Relaxed structures: Si2CGe

Films of Si2CGe with (11-20) faces were cut to different thicknesses. Each has the bulk's composition, and bare surfaces. Indices refer to the conventional cell of the ordered crystal (R3m). The in-plane lattice was held at the bulk's, and all atoms relaxed.

The (11-20) surface of Si2CGe (R3m), 5.1 Å film, relaxed in PBE (GPAW):
12
Lattice="6.3427 -0.0091 0 -1.8496 5.6504 0 0 0 16.4238" pbc="T T F"
Ge 1.247 3.26 5.823
Si 1.672 5.542 6.634
C 5.093 0.784 6.775
Si 5.466 2.613 6.999
Si 6.057 0.014 8.212
Ge 1.963 0.957 8.212
Si 2.412 3.356 8.212
C 4.304 3.692 8.212
Si 5.466 2.613 9.424
C 5.093 0.784 9.649
Si 1.672 5.542 9.79
Ge 1.247 3.26 10.6

The (11-20) surface of Si2CGe (R3m), 6.8 Å film, relaxed in PBE (GPAW):
16
Lattice="6.3427 -0.0091 0 -1.8496 5.6504 0 0 0 18.1358" pbc="T T F"
Ge 1.257 3.294 5.661
Si 1.703 5.486 6.681
C 5.121 0.784 6.904
Si 5.466 2.595 6.998
Si 2.426 3.19 7.929
Ge 2.029 0.824 8.229
C 4.318 3.597 8.167
Si 4.241 5.607 8.266
Si 5.165 2.782 9.87
Ge 1.104 3.649 9.907
C 5.243 0.772 9.969
Si 3.351 0.365 10.207
Si 4.542 5.42 11.138
C 4.196 3.609 11.232
Si 2.628 2.66 11.455
Ge 2.181 0.469 12.475
